Crystal record: TaMo2O8 (C2/m)

The starting structure is a calculated one from the Alexandria database (agm002177505).

VASP relaxed the cell in PBEsol, with PBE PAW potentials (O, Mo_sv, Ta_pv), a 520 eV cutoff, Gaussian smearing of 0.1 eV. A copy was also relaxed with the machine-learned potential MACE-MPA-0.

Computing times, on virtual CPUs of a shared AMD EPYC server
Method | k-points | One run
PBEsol (VASP) | 6×6×5 | 2 min on 2 CPUs
r2SCAN (VASP) | 6×6×5 | 4.3 min on 2 CPUs
v2-sregTM (VASP) | 6×6×5 | 3.2 min on 2 CPUs
MACE-MPA-0 | n/a | under 1 s on 1 CPU
One run is the wall time to compute the 11-atom cell from scratch, at fixed geometry with those k-points, plus any analysis of its bands, orbitals and charges, which differs between methods.

A machine-learned potential finds that this structure, once disturbed, distorts and gains at least 36 meV per atom. The density of states is a broadened average over interpolated bands, and can be 20% or more from the value at the Fermi level itself.

The crystal is monoclinic (C2/m). Its primitive cell in extended XYZ format, in Å:
11
Lattice="4.6732 -2.9473 -0.1471 4.6732 2.9473 -0.1471 -1.0189 0 6.5068" pbc="T T T"
O 1.768 0 1.191
O 3.044 0 3.652
O 5.443 0 2.87
O 6.719 0 5.331
O 4.472 -1.552 5.331
O 4.472 1.552 5.331
O 4.015 1.552 1.191
O 4.015 -1.552 1.191
Mo 3.418 0 1.93
Mo 5.07 0 4.592
Ta 0.08 0 0.155

Method | Formation energy (eV/atom) | Volume per atom (Å³) | Bulk modulus (GPa) | Density of states within 0.4 eV of E_F (states/eV per atom)
PBEsol | −2.275 | 16.21 | n/a | 0.24
MACE-MPA-0 | n/a | 16.49 | 31 | n/a

It has no band gap in PBEsol, and the states at the Fermi level are mainly Mo d and Ta d. The hybrid HSE06 in the program VASP has no result, as it failed a test of convergence.

At 0 K, MACE-MPA-0 finds it unstable, with imaginary vibration at the zone centre (down to 316i cm⁻¹).